MgRhGe3 (I4mm)

This crystal was derived from LaRhGe3 (I4mm) by replacing La by Mg.

Structure relaxed by PBEsol in the program GPAW. Relaxed separately: the machine-learned potential PET-OMat-S.

Computing times, on virtual CPUs of a shared server
Method | k-points | One run
PBEsol (GPAW) | 9×9×9 | 2.8 min on 2 CPUs
LAK (VASP) | 9×9×9 | not given
PET-OMat-S | n/a | under 1 s on 1 CPU
One run is the wall time to compute the 5-atom cell from scratch, at fixed geometry with those k-points, plus any analysis of its bands, orbitals and charges, which differs between methods.

The cell's proportions changed by 24% as it relaxed. The plasma energy is the unscreened one, from the bands' slopes on the Fermi surface, which was sampled on a fine grid of its own, and not on the k-mesh. It is not the plasmon's energy, which is shifted by transitions between bands. Among metals that have been measured, Drude fits to optical data mostly come within 10% of such values for simple and noble metals. They are up to about 40% lower for transition metals and their compounds, and lower still for strongly correlated ones. The mean over directions is a root mean square, and can be far from the value in any one direction: here the values in the basal plane and along c differ by a factor of up to 1.9. The product ρλ of resistivity and mean free path follows from the Fermi surface alone, which was sampled on a fine grid of its own, and not on the k-mesh. It assumes one mean free path λ for all electrons, and gives neither ρ nor λ by itself. The smaller it is, the less resistivity a thin film's or wire's surfaces add. As a guide to real films it is rough: among metals that have been measured, fits to resistivity against thickness match it for some, and are larger for most, at times tenfold. The mean over directions is a harmonic one, and can be far from the value in any one direction: here the values in the basal plane and along c differ by a factor of up to 3.2.

data_MgRhGe3
_symmetry_space_group_name_H-M 'I4mm'
_symmetry_Int_Tables_number 107
_cell_length_a 3.995
_cell_length_b 3.995
_cell_length_c 11.32
_cell_angle_alpha 90
_cell_angle_beta 90
_cell_angle_gamma 90
loop_
_atom_site_label
_atom_site_fract_x
_atom_site_fract_y
_atom_site_fract_z
Ge1 0 0.5 0.162
Ge2 0 0 0.0084
Rh1 0 0 0.7944
Mg1 0 0 0.3714

Property | Method and value
Formation energy (eV/atom) | PBEsol gives −0.252, PET-OMat-S gives −0.203
Volume per atom (Å³) | PBEsol gives 18.07, PET-OMat-S gives 18.73
Drude plasma energy (mean over directions), in eV | PBEsol gives 5.37
Resistivity times mean free path, ρλ (mean over directions), in 10⁻¹⁶ Ω m² | PBEsol gives 13.7

It has no band gap in PBEsol, and the states at the Fermi level are mainly Rh d and Ge p.

At 0 K, PET-OMat-S finds no imaginary vibration in a supercell of 40 atoms.